Relaxed structures: Nb2O2F3

In Nb2O2F3, one O atom in 8 was replaced by N, S or Cl. All runs used one cell of 28 atoms, in which the atoms and the lattice relaxed.

N substituting for O in Nb2O2F3 (C2/c), 1 in 8, relaxed in r2SCAN:
28
Lattice="6.4892 -2.6032 0.0598 4.5468 2.5556 5.4531 -1.8955 -5.1362 5.3881" pbc="T T T"
F 6.027 -3.149 1.375
Nb 1.52 -1.18 1.673
O 3.18 -2.381 2.007
F 0.407 -2.803 2.493
F 4.166 0.223 2.989
O 1.393 -0.262 3.512
Nb 3.099 -1.366 3.771
F 5.042 -2.045 4.137
Nb 0.518 -3.857 4.357
Nb 7.003 -1.346 4.504
O 8.712 -0.225 4.735
O 2.29 -2.813 4.768
F 6 -4.872 5.278
F 5.929 0.196 5.354
F 3.188 -5.408 5.575
F 3.163 -0.297 5.598
N 0.35 -4.914 6.007
O 6.914 -2.412 6.235
Nb 2.102 -3.899 6.496
Nb 8.626 -1.292 6.47
F 4.069 -3.243 6.887
Nb 6.041 -3.883 7.168
O 7.768 -4.991 7.448
F 5.027 -5.475 8.032
F 8.689 -2.291 8.331
O 5.953 -2.766 8.868
Nb 7.661 -3.879 9.165
F 3.13 -1.941 9.382

N substituting for O in Nb2O2F3 (C2/c), 1 in 8, relaxed in PBEsol:
28
Lattice="6.473 -2.6523 0.1086 4.5313 2.4925 5.5027 -1.7878 -5.0774 5.3846" pbc="T T T"
F 6.054 -3.2 1.426
Nb 1.561 -1.199 1.702
O 3.23 -2.39 2.047
F 0.445 -2.816 2.462
F 4.199 0.23 3.072
O 1.397 -0.267 3.53
Nb 3.109 -1.36 3.798
F 5.04 -2.066 4.201
Nb 0.596 -3.822 4.337
Nb 6.996 -1.427 4.566
O 8.693 -0.317 4.821
O 2.331 -2.825 4.851
F 6.068 -4.909 5.355
F 5.97 0.121 5.428
F 3.237 -5.4 5.584
F 3.16 -0.297 5.623
N 0.431 -4.879 5.952
O 6.944 -2.459 6.301
Nb 2.16 -3.919 6.563
Nb 8.639 -1.345 6.561
F 4.12 -3.305 6.952
Nb 6.09 -3.948 7.241
O 7.803 -5.048 7.541
F 5.079 -5.526 8.097
F 8.748 -2.327 8.409
O 6.012 -2.807 8.915
Nb 7.717 -3.903 9.224
F 3.201 -1.913 9.386

N substituting for O in Nb2O2F3 (C2/c), 1 in 8, relaxed in HSE06:
28
Lattice="6.4653 -2.5523 0.0619 4.5776 2.6199 5.4519 -1.9444 -5.1798 5.377" pbc="T T T"
F 5.983 -3.148 1.354
Nb 1.489 -1.154 1.666
O 3.095 -2.35 1.996
F 0.402 -2.782 2.576
F 4.122 0.218 2.904
O 1.418 -0.267 3.49
Nb 3.086 -1.361 3.742
F 5.032 -1.96 4.122
Nb 0.497 -3.885 4.377
Nb 7.021 -1.236 4.538
O 2.233 -2.816 4.709
O 8.734 -0.104 4.731
F 5.962 -4.861 5.308
F 5.907 0.313 5.374
F 3.151 -5.368 5.547
F 3.174 -0.325 5.557
N 0.38 -4.91 6.084
O 6.867 -2.378 6.228
Nb 8.586 -1.255 6.418
Nb 2.074 -3.864 6.461
F 4.06 -3.235 6.864
Nb 6.026 -3.813 7.149
O 1.281 -2.364 7.386
F 5.053 -5.396 8.04
F 8.607 -2.265 8.301
O 5.922 -2.731 8.874
Nb 7.626 -3.837 9.183
F 3.125 -1.886 9.433

S substituting for O in Nb2O2F3 (C2/c), 1 in 8, relaxed in r2SCAN:
28
Lattice="6.5685 -2.7035 0.0828 4.5703 2.5248 5.4432 -1.9038 -5.3486 5.5079" pbc="T T T"
F 5.997 -3.444 1.615
Nb 1.335 -1.586 1.946
O 3.184 -2.576 2.089
F 4.205 0.224 2.904
O 7.848 -3.011 3.649
Nb 3.085 -1.342 3.732
F 5.064 -2.077 4.09
Nb 0.588 -4.036 4.363
Nb 7.042 -1.484 4.481
O 2.288 -2.943 4.757
O 8.734 -0.346 4.788
F 6.205 -5.103 5.346
F 5.984 -0.014 5.453
F 3.275 -5.527 5.631
F 3.102 -0.28 5.56
O 6.984 -2.559 6.272
S 0.365 -5.122 6.351
Nb 2.31 -3.909 6.55
Nb 8.633 -1.426 6.585
F 4.287 -3.416 6.925
Nb 6.212 -4.14 7.265
O 1.403 -2.494 7.468
F 4.891 -0.759 7.867
F 5.138 -5.727 8.164
F 8.765 -2.546 8.375
O 6.041 -3.009 8.969
Nb 7.734 -4.143 9.282
F 3.159 -2.062 9.441

S substituting for O in Nb2O2F3 (C2/c), 1 in 8, relaxed in PBEsol:
28
Lattice="6.5195 -2.6517 0.1263 4.6006 2.5463 5.4851 -1.8794 -5.3107 5.4804" pbc="T T T"
F 5.947 -3.418 1.642
Nb 1.324 -1.57 1.946
O 3.177 -2.519 2.113
F 4.173 0.235 2.924
O 7.827 -2.96 3.691
Nb 3.099 -1.333 3.758
F 5.075 -2.014 4.125
Nb 0.614 -3.937 4.359
Nb 7.046 -1.404 4.543
O 2.341 -2.891 4.813
O 8.741 -0.277 4.855
F 6.175 -4.972 5.391
F 5.981 0.071 5.489
F 3.147 -0.281 5.572
F 3.274 -5.501 5.654
S 0.334 -5.059 6.316
O 6.961 -2.487 6.314
Nb 2.303 -3.893 6.559
Nb 8.623 -1.385 6.626
F 4.27 -3.386 6.97
Nb 6.203 -4.039 7.3
O 1.418 -2.451 7.498
F 4.958 -0.743 7.862
F 5.176 -5.622 8.199
F 8.739 -2.482 8.422
O 6.078 -2.934 9.007
Nb 7.746 -4.066 9.356
F 3.222 -1.959 9.467

S substituting for O in Nb2O2F3 (C2/c), 1 in 8, relaxed in HSE06:
28
Lattice="6.563 -2.7217 0.0924 4.5636 2.5159 5.4551 -1.8852 -5.3626 5.5219" pbc="T T T"
F 6.023 -3.501 1.585
Nb 1.383 -1.609 1.939
O 3.208 -2.59 2.076
F 4.188 0.208 2.887
O 7.837 -3.061 3.664
Nb 3.075 -1.359 3.717
F 5.065 -2.076 4.097
Nb 0.591 -4.062 4.394
Nb 7.052 -1.546 4.497
O 2.281 -2.965 4.763
O 8.708 -0.407 4.806
F 6.233 -5.158 5.409
F 3.086 -0.28 5.542
F 6.019 -0.078 5.491
F 3.237 -5.524 5.628
O 7.011 -2.568 6.293
S 0.371 -5.107 6.393
Nb 2.319 -3.909 6.561
Nb 8.642 -1.446 6.584
F 4.289 -3.458 6.957
Nb 6.228 -4.186 7.331
O 1.435 -2.505 7.469
F 4.857 -0.703 7.979
F 5.138 -5.777 8.232
F 8.765 -2.55 8.371
O 6.019 -3.016 9.012
Nb 7.723 -4.144 9.271
F 3.161 -2.064 9.478

Cl substituting for O in Nb2O2F3 (C2/c), 1 in 8, relaxed in r2SCAN:
28
Lattice="6.5421 -2.6526 0.0394 4.5537 2.5704 5.3814 -1.9856 -5.379 5.4934" pbc="T T T"
F 5.955 -3.405 1.581
Nb 1.315 -1.583 1.925
O 3.18 -2.517 2.028
F 4.131 0.237 2.818
O 7.792 -2.952 3.589
Nb 3.05 -1.333 3.702
F 5.03 -2.029 4.039
Nb 0.56 -3.998 4.354
Nb 6.997 -1.409 4.41
O 2.283 -2.965 4.693
O 8.724 -0.307 4.69
F 6.096 -5.026 5.272
F 5.971 0.123 5.336
F 3.084 -0.288 5.546
F 3.147 -5.614 5.648
O 6.903 -2.479 6.205
Cl 0.134 -5.037 6.387
Nb 2.231 -3.928 6.469
Nb 8.574 -1.381 6.497
F 4.179 -3.32 6.788
Nb 6.103 -4.064 7.183
O 1.286 -2.501 7.388
F 4.991 -0.749 7.77
F 5.02 -5.657 8.076
F 8.661 -2.506 8.293
O 5.944 -3.005 8.941
Nb 7.634 -4.138 9.196
F 3.122 -2.053 9.358

Cl substituting for O in Nb2O2F3 (C2/c), 1 in 8, relaxed in PBEsol:
28
Lattice="6.5062 -2.6224 0.0786 4.5764 2.5795 5.4146 -1.9521 -5.3436 5.4647" pbc="T T T"
F 5.921 -3.394 1.608
Nb 1.306 -1.575 1.932
O 3.17 -2.481 2.051
F 4.117 0.246 2.831
O 7.778 -2.912 3.621
Nb 3.061 -1.317 3.719
F 5.038 -1.976 4.072
Nb 0.584 -3.936 4.348
Nb 7.001 -1.356 4.462
O 2.314 -2.936 4.71
O 8.727 -0.263 4.748
F 6.085 -4.957 5.321
F 5.976 0.181 5.374
F 3.159 -5.576 5.647
F 3.112 -0.289 5.55
O 6.893 -2.437 6.238
Cl 0.171 -5.004 6.358
Nb 2.245 -3.903 6.473
Nb 8.568 -1.355 6.536
F 4.183 -3.306 6.82
Nb 6.11 -3.996 7.208
O 1.311 -2.461 7.4
F 5.047 -0.757 7.768
F 5.065 -5.584 8.098
F 8.649 -2.469 8.33
O 5.984 -2.955 8.965
Nb 7.654 -4.085 9.252
F 3.17 -1.979 9.384

Cl substituting for O in Nb2O2F3 (C2/c), 1 in 8, relaxed in HSE06:
28
Lattice="6.5426 -2.6806 0.0474 4.5426 2.5531 5.3883 -1.9644 -5.3994 5.5137" pbc="T T T"
F 5.989 -3.478 1.559
Nb 1.366 -1.607 1.912
O 3.204 -2.554 2.032
F 4.112 0.223 2.807
O 7.787 -3.014 3.586
Nb 3.045 -1.353 3.688
F 5.035 -2.033 4.036
Nb 0.565 -4.028 4.39
Nb 7.013 -1.49 4.416
O 2.266 -2.969 4.707
O 8.686 -0.383 4.715
F 6.118 -5.103 5.342
F 6.004 0.028 5.375
F 3.064 -0.282 5.52
F 3.11 -5.627 5.653
O 6.943 -2.51 6.211
Cl 0.149 -5.046 6.424
Nb 2.237 -3.936 6.479
Nb 8.585 -1.413 6.5
F 4.187 -3.367 6.811
Nb 6.119 -4.132 7.254
O 1.31 -2.534 7.399
F 4.958 -0.707 7.875
F 5.017 -5.733 8.15
F 8.683 -2.532 8.282
O 5.932 -3.023 8.978
Nb 7.626 -4.149 9.18
F 3.123 -2.07 9.398
